Relaxed structures: MgLaNO

In MgLaNO, every La atom was replaced by Sc or Y. Each began in the structure of MgLaNO, and the atoms and the lattice relaxed within its symmetry.

MgLaNO (Pca21), relaxed in r2SCAN (VASP):
{"group": "Pca2_1", "cell": {"a": 5.738, "b": 8.11, "c": 5.383}, "sites": [["La", "4a", 0.0286, 0.1528, 0.9936], ["Mg", "4a", 0.0659, 0.6023, 0.0093], ["N", "4a", 0.0453, 0.1486, 0.4669], ["O", "4a", 0.116, 0.58, 0.3714]]}

MgLaNO (Pca21), relaxed in PBEsol (VASP):
{"group": "Pca2_1", "cell": {"a": 5.694, "b": 8.126, "c": 5.345}, "sites": [["La", "4a", 0.0265, 0.1514, 0.9934], ["Mg", "4a", 0.063, 0.6038, 0.0083], ["N", "4a", 0.047, 0.1466, 0.4657], ["O", "4a", 0.1139, 0.5834, 0.3738]]}

MgLaNO (Pca21), relaxed in OFR2 (VASP):
{"group": "Pca2_1", "cell": {"a": 5.679, "b": 8.128, "c": 5.339}, "sites": [["La", "4a", 0.0258, 0.1519, 0.9919], ["Mg", "4a", 0.0635, 0.6033, 0.0087], ["N", "4a", 0.0441, 0.1473, 0.4672], ["O", "4a", 0.1141, 0.5823, 0.3735]]}

MgScNO (Pbcm), relaxed in PBEsol (VASP):
{"group": "Pbcm", "cell": {"a": 7.288, "b": 6.132, "c": 4.381}, "sites": [["Mg", "4d", 0.3802, 0.0843, 0.75], ["N", "4d", 0.1286, 0.5799, 0.25], ["O", "4d", 0.3847, 0.0873, 0.25], ["Sc", "4d", 0.1308, 0.5763, 0.75]]}

MgScNO (Pbcm), relaxed in OFR2 (VASP):
{"group": "Pbcm", "cell": {"a": 7.282, "b": 6.12, "c": 4.383}, "sites": [["Mg", "4d", 0.3809, 0.0849, 0.75], ["N", "4d", 0.1299, 0.5786, 0.25], ["O", "4d", 0.3856, 0.0876, 0.25], ["Sc", "4d", 0.1316, 0.576, 0.75]]}

MgYNO (Pca21), relaxed in PBEsol (VASP):
{"group": "Pca2_1", "cell": {"a": 4.806, "b": 8.79, "c": 4.769}, "sites": [["Mg", "4a", 0.0339, 0.6139, 0.987], ["N", "4a", 0.0029, 0.1381, 0.4595], ["O", "4a", 0.0356, 0.6067, 0.4302], ["Y", "4a", 0.0033, 0.1382, 0.9646]]}

MgYNO (Pca21), relaxed in OFR2 (VASP):
{"group": "Pca2_1", "cell": {"a": 4.852, "b": 8.724, "c": 4.795}, "sites": [["Mg", "4a", 0.0411, 0.613, 0.9917], ["N", "4a", 0.004, 0.1392, 0.46], ["O", "4a", 0.0427, 0.6052, 0.4245], ["Y", "4a", 0.0045, 0.1391, 0.9651]]}

MgYNO (Pca21), held on the lattice of MgLaNO, relaxed in r2SCAN (VASP):
{"group": "Pca2_1", "cell": {"a": 5.738, "b": 8.107, "c": 5.383}, "sites": [["Mg", "4a", 0.0754, 0.609, 0.0149], ["N", "4a", 0.0541, 0.1416, 0.4387], ["O", "4a", 0.0889, 0.5995, 0.3963], ["Y", "4a", 0.0496, 0.1407, 0.9914]]}

MgYNO (Pca21), held on the lattice of MgLaNO, relaxed in PBEsol (VASP):
{"group": "Pca2_1", "cell": {"a": 5.694, "b": 8.126, "c": 5.345}, "sites": [["Mg", "4a", 0.0734, 0.6103, 0.0136], ["N", "4a", 0.0549, 0.1398, 0.4373], ["O", "4a", 0.0863, 0.602, 0.3986], ["Y", "4a", 0.0485, 0.1395, 0.9918]]}

MgYNO (Pca21), held on the lattice of MgLaNO, relaxed in OFR2 (VASP):
{"group": "Pca2_1", "cell": {"a": 5.68, "b": 8.127, "c": 5.338}, "sites": [["Mg", "4a", 0.0738, 0.6096, 0.0139], ["N", "4a", 0.0528, 0.1408, 0.4396], ["O", "4a", 0.0869, 0.6007, 0.3978], ["Y", "4a", 0.0475, 0.1404, 0.99]]}
